Relaxed structures: WSe2

Shear strain was applied to WSe2 between [11-20] and [1-100]. The strain is the decrease of the right angle between them, in hundredths of a radian. Only the atoms relaxed in the strained cells.

WSe2 (P63/mmc), relaxed in r2SCAN+rVV10 (VASP):
{"group": "P6_3/mmc", "cell": {"a": 3.305, "c": 13.17}, "sites": [["Se", "4f", "1/3", "2/3", 0.6234], ["W", "2c", "1/3", "2/3", 0.25]]}

WSe2 (P63/mmc), +1.12% shear strain between [11-20] and [1-100], relaxed in r2SCAN+rVV10 (VASP):
{"group": "P2_1/m", "cell": {"a": 3.289, "b": 13.169, "c": 3.305, "beta": 119.52}, "sites": [["Se", "4f", 0.3333, 0.1234, 0.6685], ["W", "2e", 0.3333, 0.75, 0.6661]]}

WSe2 (P63/mmc), +1.12% shear strain between [11-20] and [1-100], relaxed in rev-vdW-DF2 (VASP):
{"group": "P2_1/m", "cell": {"a": 3.286, "b": 13.096, "c": 3.302, "beta": 119.52}, "sites": [["Se", "4f", 0.3333, 0.1212, 0.6685], ["W", "2e", 0.3333, 0.75, 0.6662]]}

WSe2 (P63/mmc), +2.25% shear strain between [11-20] and [1-100], relaxed in r2SCAN+rVV10 (VASP):
{"group": "P2_1/m", "cell": {"a": 3.273, "b": 13.169, "c": 3.306, "beta": 119.03}, "sites": [["Se", "4f", 0.3332, 0.1234, 0.6702], ["W", "2e", 0.3334, 0.75, 0.6655]]}

WSe2 (P63/mmc), +2.25% shear strain between [11-20] and [1-100], relaxed in rev-vdW-DF2 (VASP):
{"group": "P2_1/m", "cell": {"a": 3.27, "b": 13.096, "c": 3.303, "beta": 119.03}, "sites": [["Se", "4f", 0.3332, 0.1212, 0.6702], ["W", "2e", 0.3333, 0.75, 0.6657]]}

WSe2 (P63/mmc), +3.38% shear strain between [11-20] and [1-100], relaxed in r2SCAN+rVV10 (VASP):
{"group": "P2_1/m", "cell": {"a": 3.257, "b": 13.169, "c": 3.306, "beta": 118.54}, "sites": [["Se", "4f", 0.3331, 0.1234, 0.6719], ["W", "2e", 0.3333, 0.75, 0.665]]}

WSe2 (P63/mmc), +3.38% shear strain between [11-20] and [1-100], relaxed in rev-vdW-DF2 (VASP):
{"group": "P2_1/m", "cell": {"a": 3.254, "b": 13.096, "c": 3.303, "beta": 118.54}, "sites": [["Se", "4f", 0.3332, 0.1212, 0.672], ["W", "2e", 0.3333, 0.75, 0.6653]]}
